Relaxed structures: MgMnTe2

In MgMnTe2, every Mn atom was replaced by Fe, Co, Ni or Cd. Each began in the structure of MgMnTe2, and the atoms and the lattice relaxed within its symmetry.

MgNiTe2 (P-4m2), relaxed in PBEsol (VASP):
{"group": "P-4m2", "cell": {"a": 4.361, "c": 5.768}, "sites": [["Mg", "1a", 0, 0, 0], ["Ni", "1c", 0.5, 0.5, 0.5], ["Te", "2g", 0, 0.5, 0.2997]]}

MgCdTe2 (P-4m2), held on the lattice of MgMnTe2, relaxed in PBEsol (VASP):
{"group": "P-4m2", "cell": {"a": 4.496, "c": 6.298}, "sites": [["Cd", "1c", 0.5, 0.5, 0.5], ["Mg", "1a", 0, 0, 0], ["Te", "2g", 0, 0.5, 0.2449]]}
